Relaxed structures: Hf2ZrSiO8

Hydrostatic pressure was applied to Hf2ZrSiO8. The atoms and the lattice relaxed at each pressure.

Hf2ZrSiO8 (Cm), at 2.5 GPa, relaxed in PBE (VASP):
{"group": "Cm", "cell": {"a": 15.042, "b": 3.208, "c": 6.185, "beta": 91.91}, "sites": [["Hf", "2a", 0.0098, 0.5, 0.4659], ["Hf", "2a", 0.2234, 0.5, 0.8694], ["O", "2a", 0.0601, 0.5, 0.7904], ["O", "2a", 0.0957, 0, 0.3905], ["O", "2a", 0.188, 0, 0.0619], ["O", "2a", 0.2256, 0, 0.6461], ["O", "2a", 0.245, 0.5, 0.3354], ["O", "2a", 0.3498, 0.5, 0.928], ["O", "2a", 0.4429, 0.5, 0.5786], ["O", "2a", 0.4746, 0, 0.1472], ["Si", "2a", 0.2066, 0, 0.3587], ["Zr", "2a", 0.4786, 0.5, 0.9281]]}

Hf2ZrSiO8 (Cm), at 5 GPa, relaxed in PBE (VASP):
{"group": "Cm", "cell": {"a": 14.714, "b": 3.198, "c": 6.176, "beta": 91.93}, "sites": [["Hf", "2a", 0.0069, 0.5, 0.4664], ["Hf", "2a", 0.222, 0.5, 0.8672], ["O", "2a", 0.0624, 0.5, 0.7868], ["O", "2a", 0.0947, 0, 0.3938], ["O", "2a", 0.1841, 0, 0.0596], ["O", "2a", 0.2287, 0, 0.6436], ["O", "2a", 0.2465, 0.5, 0.3305], ["O", "2a", 0.3504, 0.5, 0.936], ["O", "2a", 0.4396, 0.5, 0.5821], ["O", "2a", 0.4761, 0, 0.1468], ["Si", "2a", 0.2074, 0, 0.357], ["Zr", "2a", 0.4813, 0.5, 0.9301]]}

Hf2ZrSiO8 (Cm), at 7.5 GPa, relaxed in PBE (VASP):
{"group": "Cm", "cell": {"a": 14.425, "b": 3.191, "c": 6.163, "beta": 91.96}, "sites": [["Hf", "2a", 0.0036, 0.5, 0.4667], ["Hf", "2a", 0.2221, 0.5, 0.8657], ["O", "2a", 0.064, 0.5, 0.7821], ["O", "2a", 0.0935, 0, 0.3975], ["O", "2a", 0.1801, 0, 0.0568], ["O", "2a", 0.2319, 0, 0.6416], ["O", "2a", 0.247, 0.5, 0.3258], ["O", "2a", 0.3515, 0.5, 0.9453], ["O", "2a", 0.4361, 0.5, 0.5853], ["O", "2a", 0.4783, 0, 0.1459], ["Si", "2a", 0.2074, 0, 0.3558], ["Zr", "2a", 0.4846, 0.5, 0.9314]]}

Hf2ZrSiO8 (Cm), at 10 GPa, relaxed in PBE (VASP):
{"group": "Cm", "cell": {"a": 14.163, "b": 3.187, "c": 6.144, "beta": 92.12}, "sites": [["Hf", "2a", 0.2229, 0.5, 0.8645], ["Hf", "2a", 0.4999, 0, 0.4665], ["O", "2a", 0.0653, 0.5, 0.7766], ["O", "2a", 0.0919, 0, 0.4009], ["O", "2a", 0.1764, 0, 0.0539], ["O", "2a", 0.2349, 0, 0.6403], ["O", "2a", 0.2467, 0.5, 0.3222], ["O", "2a", 0.353, 0.5, 0.9551], ["O", "2a", 0.4324, 0.5, 0.588], ["O", "2a", 0.4813, 0, 0.1445], ["Si", "2a", 0.2068, 0, 0.3552], ["Zr", "2a", 0.4884, 0.5, 0.9322]]}
